SnMo2VS8 (P-6m2)

SnMo2VS8 was derived from WMo2VS8 (P-6m2; itself made from WS2 by substitution) by replacing W by Sn.

How was it computed?
Structure relaxed by PBE+D3(BJ) in the program VASP. Also run on that structure: LDA (Quantum ESPRESSO).

Computing times, on virtual CPUs of a shared server
Method | k-points | One run
PBE+D3(BJ) (VASP) | 11×11×1 | not given
LDA (Quantum ESPRESSO) | 11×11×1 | 7 min on 8 CPUs
One run is the wall time to compute the 12-atom cell from scratch, at fixed geometry with those k-points, plus any analysis of its bands, orbitals and charges, which differs between methods.

The density of states is a broadened average over interpolated bands, and can be 20% or more from the value at the Fermi level itself. The formation energy's elemental references include the S8 molecule. The spins were started parallel, and another order may lie lower.

What does the calculation predict?
Method | Formation energy (eV/atom) | Spin moment per atom (μB) | Volume per atom (Å³) | Density of states within 0.4 eV of E_F (states/eV per atom)
PBE+D3(BJ) | −0.725 | 0.07 | 18.17 | 0.20
LDA | n/a | 0.00 | n/a | 0.29

It has no band gap in PBE+D3(BJ), and the states at the Fermi level are mainly V d and S p.

Where are the atoms?
data_SnMo2VS8
_symmetry_space_group_name_H-M 'P-6m2'
_symmetry_Int_Tables_number 187
_cell_length_a 3.262
_cell_length_b 3.262
_cell_length_c 23.669
_cell_angle_alpha 90
_cell_angle_beta 90
_cell_angle_gamma 120
loop_
_atom_site_label
_atom_site_fract_x
_atom_site_fract_y
_atom_site_fract_z
S1 0.3333 0.6667 0.0704
S2 0.6667 0.3333 0.318
S3 0.6667 0.3333 0.1889
S4 0.3333 0.6667 0.4387
V1 0.6667 0.3333 0.5
Mo1 0.3333 0.6667 0.2535
Sn1 0.6667 0.3333 0